Relaxed structures: InGa3Al2N6

Biaxial strain was applied to InGa3Al2N6 in the (001) plane. Positive strain is tensile. Indices refer to the conventional cell of the ordered crystal (Cm). The atoms and the rest of the lattice relaxed, so that the only stress is the imposed one.

InGa3Al2N6 (Cm), -1.5% biaxial strain in the (001) plane, relaxed in PBE (VASP):
{"group": "Cm", "cell": {"a": 16.641, "b": 3.187, "c": 5.321, "beta": 90.07}, "sites": [["Al", "2a", 0.1096, 0, 0.5001], ["Al", "2a", 0.2791, 0.5, 0.4961], ["Ga", "2a", 0.0529, 0.5, 0.0005], ["Ga", "2a", 0.3917, 0.5, 0.0003], ["Ga", "2a", 0.4446, 0, 0.5008], ["In", "2a", 0.2213, 0, 0.9947], ["N", "2a", 0.0582, 0.5, 0.6246], ["N", "2a", 0.1025, 0, 0.1428], ["N", "2a", 0.2215, 0, 0.5881], ["N", "2a", 0.2872, 0.5, 0.1471], ["N", "2a", 0.3866, 0.5, 0.6272], ["N", "2a", 0.4447, 0, 0.1276]]}

InGa3Al2N6 (Cm), -0.75% biaxial strain in the (001) plane, relaxed in PBE (VASP):
{"group": "Cm", "cell": {"a": 16.767, "b": 3.212, "c": 5.301, "beta": 90.06}, "sites": [["Al", "2a", 0.1097, 0, 0.5008], ["Al", "2a", 0.2791, 0.5, 0.4969], ["Ga", "2a", 0.0528, 0.5, 0.0013], ["Ga", "2a", 0.3917, 0.5, 0.001], ["Ga", "2a", 0.4446, 0, 0.5014], ["In", "2a", 0.2213, 0, 0.9969], ["N", "2a", 0.0583, 0.5, 0.6237], ["N", "2a", 0.1024, 0, 0.1417], ["N", "2a", 0.2215, 0, 0.5876], ["N", "2a", 0.2872, 0.5, 0.146], ["N", "2a", 0.3867, 0.5, 0.6262], ["N", "2a", 0.4447, 0, 0.1266]]}

InGa3Al2N6 (Cm), +0.75% biaxial strain in the (001) plane, relaxed in PBE (VASP):
{"group": "Cm", "cell": {"a": 17.021, "b": 3.26, "c": 5.262, "beta": 90.04}, "sites": [["Al", "2a", 0.2208, 0, 0.5015], ["Al", "2a", 0.3904, 0.5, 0.4979], ["Ga", "2a", 0.0554, 0.5, 0.4973], ["Ga", "2a", 0.1083, 0, 0.9976], ["Ga", "2a", 0.4473, 0, 0.9973], ["In", "2a", 0.2786, 0.5, 0.999], ["N", "2a", 0.0553, 0.5, 0.8754], ["N", "2a", 0.1132, 0, 0.3757], ["N", "2a", 0.2127, 0, 0.8564], ["N", "2a", 0.2785, 0.5, 0.4136], ["N", "2a", 0.3977, 0.5, 0.8603], ["N", "2a", 0.4417, 0, 0.3779]]}

InGa3Al2N6 (Cm), +1.5% biaxial strain in the (001) plane, relaxed in PBE (VASP):
{"group": "Cm", "cell": {"a": 17.147, "b": 3.285, "c": 5.242, "beta": 90.04}, "sites": [["Al", "2a", 0.2208, 0, 0.5008], ["Al", "2a", 0.3904, 0.5, 0.4972], ["Ga", "2a", 0.0554, 0.5, 0.4968], ["Ga", "2a", 0.1083, 0, 0.997], ["Ga", "2a", 0.4474, 0, 0.9966], ["In", "2a", 0.2786, 0.5, 0.997], ["N", "2a", 0.0553, 0.5, 0.8764], ["N", "2a", 0.1132, 0, 0.3766], ["N", "2a", 0.2127, 0, 0.8575], ["N", "2a", 0.2785, 0.5, 0.4142], ["N", "2a", 0.3977, 0.5, 0.8613], ["N", "2a", 0.4417, 0, 0.3787]]}

InGa3Al2N6 (Cm), +1.5% biaxial strain in the (001) plane, other dimensions held, relaxed in PBE (VASP):
{"group": "Cm", "cell": {"a": 17.147, "b": 3.285, "c": 5.282, "beta": 90.05}, "sites": [["Al", "2a", 0.2208, 0, 0.5017], ["Al", "2a", 0.3903, 0.5, 0.4978], ["Ga", "2a", 0.0554, 0.5, 0.4972], ["Ga", "2a", 0.1083, 0, 0.9973], ["Ga", "2a", 0.4474, 0, 0.9969], ["In", "2a", 0.2786, 0.5, 0.9983], ["N", "2a", 0.0553, 0.5, 0.8758], ["N", "2a", 0.1133, 0, 0.3759], ["N", "2a", 0.2127, 0, 0.8567], ["N", "2a", 0.2785, 0.5, 0.4136], ["N", "2a", 0.3976, 0.5, 0.8606], ["N", "2a", 0.4417, 0, 0.3782]]}
